Relaxed structures: Mg2Zr3O8

In Mg2Zr3O8, every Zr atom was replaced by Ti, Ge, Sn or Hf. Each began in the structure of Mg2Zr3O8, and the atoms and the lattice relaxed within its symmetry.

Mg2Ti3O8 (P63mc), relaxed in PBE (VASP):
{"group": "P6_3mc", "cell": {"a": 5.957, "c": 9.463}, "sites": [["Mg", "2b", "1/3", "2/3", 0.5232], ["Mg", "2b", "1/3", "2/3", 0.9175], ["O", "2a", 0, 0, 0.3515], ["O", "2b", "1/3", "2/3", 0.1313], ["O", "6c", 0.0376, 0.5188, 0.3665], ["O", "6c", 0.1634, 0.3267, 0.6459], ["Ti", "6c", 0.1628, 0.3256, 0.2443]]}

Mg2Sn3O8 (P63mc), relaxed in PBE (VASP):
{"group": "P6_3mc", "cell": {"a": 6.32, "c": 9.468}, "sites": [["Mg", "2b", "1/3", "2/3", 0.5306], ["Mg", "2b", "1/3", "2/3", 0.9033], ["O", "2a", 0, 0, 0.359], ["O", "2b", "1/3", "2/3", 0.1233], ["O", "6c", 0.0365, 0.5183, 0.3722], ["O", "6c", 0.1699, 0.3398, 0.6425], ["Sn", "6c", 0.1644, 0.3288, 0.2443]]}

Mg2Ti3O8 (P63mc), held on the lattice of Mg2Zr3O8, relaxed in PBE (VASP):
{"group": "P6_3mc", "cell": {"a": 6.4, "c": 9.432}, "sites": [["Mg", "2b", "1/3", "2/3", 0.5208], ["Mg", "2b", "1/3", "2/3", 0.9094], ["O", "2a", 0, 0, 0.3464], ["O", "2b", "1/3", "2/3", 0.1302], ["O", "6c", 0.0437, 0.5218, 0.3632], ["O", "6c", 0.1599, 0.3197, 0.6537], ["Ti", "6c", 0.1609, 0.3218, 0.2453]]}
